Relaxed structures: In5AlP6

In In5AlP6, every P atom was replaced by N, As or Sb. Each began in the structure of In5AlP6, and the atoms and the lattice relaxed within its symmetry.

In5AlP6 (P-4m2), relaxed in r2SCAN (our DFT code):
{"group": "P-4m2", "cell": {"a": 4.123, "c": 17.5}, "sites": [["Al", "1d", 0, 0, 0.5], ["In", "1b", 0.5, 0.5, 0], ["In", "2e", 0, 0, 0.171], ["In", "2f", 0.5, 0.5, 0.342], ["P", "2g", 0, 0.5, 0.0855], ["P", "2g", 0, 0.5, 0.4284], ["P", "2g", 0, 0.5, 0.7435]]}

In5AlP6 (P-4m2), relaxed in LDA (CP2K):
{"group": "P-4m2", "cell": {"a": 4.082, "c": 17.286}, "sites": [["Al", "1d", 0, 0, 0.5], ["In", "1b", 0.5, 0.5, 0], ["In", "2e", 0, 0, 0.171], ["In", "2f", 0.5, 0.5, 0.3419], ["P", "2g", 0, 0.5, 0.0855], ["P", "2g", 0, 0.5, 0.4283], ["P", "2g", 0, 0.5, 0.7436]]}

In5AlN6 (P-4m2), relaxed in r2SCAN (our DFT code):
{"group": "P-4m2", "cell": {"a": 3.451, "c": 14.722}, "sites": [["Al", "1d", 0, 0, 0.5], ["In", "1b", 0.5, 0.5, 0], ["In", "2e", 0, 0, 0.1749], ["In", "2f", 0.5, 0.5, 0.3499], ["N", "2g", 0, 0.5, 0.0875], ["N", "2g", 0, 0.5, 0.4383], ["N", "2g", 0, 0.5, 0.7376]]}

In5AlN6 (P-4m2), relaxed in LDA (CP2K):
{"group": "P-4m2", "cell": {"a": 3.43, "c": 14.597}, "sites": [["Al", "1d", 0, 0, 0.5], ["In", "1b", 0.5, 0.5, 0], ["In", "2e", 0, 0, 0.175], ["In", "2f", 0.5, 0.5, 0.3501], ["N", "2g", 0, 0.5, 0.0875], ["N", "2g", 0, 0.5, 0.4385], ["N", "2g", 0, 0.5, 0.7375]]}

In5AlAs6 (P-4m2), relaxed in r2SCAN (our DFT code):
{"group": "P-4m2", "cell": {"a": 4.267, "c": 18.096}, "sites": [["Al", "1d", 0, 0, 0.5], ["As", "2g", 0, 0.5, 0.0854], ["As", "2g", 0, 0.5, 0.4278], ["As", "2g", 0, 0.5, 0.7438], ["In", "1b", 0.5, 0.5, 0], ["In", "2e", 0, 0, 0.1708], ["In", "2f", 0.5, 0.5, 0.3416]]}

In5AlAs6 (P-4m2), relaxed in LDA (CP2K):
{"group": "P-4m2", "cell": {"a": 4.229, "c": 17.903}, "sites": [["Al", "1d", 0, 0, 0.5], ["As", "2g", 0, 0.5, 0.0854], ["As", "2g", 0, 0.5, 0.4278], ["As", "2g", 0, 0.5, 0.7438], ["In", "1b", 0.5, 0.5, 0], ["In", "2e", 0, 0, 0.1708], ["In", "2f", 0.5, 0.5, 0.3415]]}

In5AlSb6 (P-4m2), relaxed in r2SCAN (our DFT code):
{"group": "P-4m2", "cell": {"a": 4.591, "c": 19.447}, "sites": [["Al", "1d", 0, 0, 0.5], ["In", "1b", 0.5, 0.5, 0], ["In", "2e", 0, 0, 0.17], ["In", "2f", 0.5, 0.5, 0.3399], ["Sb", "2g", 0, 0.5, 0.085], ["Sb", "2g", 0, 0.5, 0.4255], ["Sb", "2g", 0, 0.5, 0.745]]}

In5AlSb6 (P-4m2), relaxed in LDA (CP2K):
{"group": "P-4m2", "cell": {"a": 4.531, "c": 19.19}, "sites": [["Al", "1d", 0, 0, 0.5], ["In", "1b", 0.5, 0.5, 0], ["In", "2e", 0, 0, 0.17], ["In", "2f", 0.5, 0.5, 0.3398], ["Sb", "2g", 0, 0.5, 0.085], ["Sb", "2g", 0, 0.5, 0.4254], ["Sb", "2g", 0, 0.5, 0.7451]]}

In5AlAs6 (P-4m2), held on the lattice of In5AlP6, relaxed in r2SCAN (our DFT code):
{"group": "P-4m2", "cell": {"a": 4.123, "c": 17.5}, "sites": [["Al", "1d", 0, 0, 0.5], ["As", "2g", 0, 0.5, 0.0856], ["As", "2g", 0, 0.5, 0.4286], ["As", "2g", 0, 0.5, 0.7434], ["In", "1b", 0.5, 0.5, 0], ["In", "2e", 0, 0, 0.1711], ["In", "2f", 0.5, 0.5, 0.3421]]}

In5AlAs6 (P-4m2), held on the lattice of In5AlP6, relaxed in LDA (CP2K):
{"group": "P-4m2", "cell": {"a": 4.082, "c": 17.287}, "sites": [["Al", "1d", 0, 0, 0.5], ["As", "2g", 0, 0.5, 0.0856], ["As", "2g", 0, 0.5, 0.4289], ["As", "2g", 0, 0.5, 0.7432], ["In", "1b", 0.5, 0.5, 0], ["In", "2e", 0, 0, 0.1712], ["In", "2f", 0.5, 0.5, 0.3423]]}
